Relaxed structures: AlB4N4P

In AlB4N4P, every P atom was replaced by As or Sb. Each began in the structure of AlB4N4P, and the atoms and the lattice relaxed within its symmetry.

AlB4N4P (Cm), unstable to distortion according to a learned potential, relaxed in LDA (CP2K):
{"group": "Cm", "cell": {"a": 16.497, "b": 2.696, "c": 5.102, "beta": 99.11}, "sites": [["Al", "2a", 0.2143, 0, 0.7266], ["B", "2a", 0.0031, 0, 0.0218], ["B", "2a", 0.0949, 0.5, 0.3674], ["B", "2a", 0.2947, 0.5, 0.1762], ["B", "2a", 0.4102, 0, 0.6854], ["N", "2a", 0.0638, 0, 0.2524], ["N", "2a", 0.157, 0.5, 0.5904], ["N", "2a", 0.2736, 0, 0.0648], ["N", "2a", 0.4729, 0, 0.9091], ["P", "2a", 0.3507, 0.5, 0.5328]]}
